Crystal record: Ca2Co2SnSi (P21/m)

Ca2Co2SnSi was built from CaCoSi (P4/nmm) by making a 2 + 2 superlattice of Si and Sn (100) planes.

Structure relaxed by PBEsol in the program VASP. Also run on that structure: r2SCAN (GPAW) and v2-sregTM (VASP). Relaxed separately: the machine-learned potential MACE-MPA-0.

Computing times, on virtual CPUs of a shared Intel Xeon server
Method | k-points | One run
PBEsol (VASP) | 8×4×4 | not given
r2SCAN (GPAW) | 8×4×4 | 14 min on 8 CPUs
v2-sregTM (VASP) | 8×4×4 | not given
MACE-MPA-0 | n/a | under 1 s on 1 CPU
One run is the wall time to compute the 12-atom cell from scratch, at fixed geometry with those k-points, plus any analysis of its bands, orbitals and charges, which differs between methods.

The properties listed below are for a state with no moment on Co. v2-sregTM is a simplified and regularised form of Tao and Mo's meta-GGA. The density of states is a broadened average over interpolated bands, and can be 20% or more from the value at the Fermi level itself.

Property | Method and value
Formation energy (eV/atom) | PBEsol gives −0.456, MACE-MPA-0 gives −0.427
Volume per atom (Å³) | PBEsol gives 19.62, MACE-MPA-0 gives 20.26
Bulk modulus (GPa) | MACE-MPA-0 gives 55
Density of states within 0.4 eV of E_F (states/eV per atom) | PBEsol gives 0.78, r2SCAN gives 0.66, v2-sregTM gives 0.71

It has no band gap in PBEsol, and the states at the Fermi level are mainly Co d.

At 0 K, MACE-MPA-0 finds no imaginary vibration in a supercell of 48 atoms.

The crystal is monoclinic, P21/m (No. 11), with a = 7.133 Å, b = 4.033 Å, c = 8.181 Å, β = 90.1°. Its sites are Sn 2e (0.791, 1/4, 0.375); Si 2e (0.150, 3/4, 0.125); Ca 2e (0.317, 1/4, 0.353), 2e (0.317, 1/4, 0.895); Co 2e (0.001, 1/4, 0.120), 2e (0.005, 3/4, 0.369).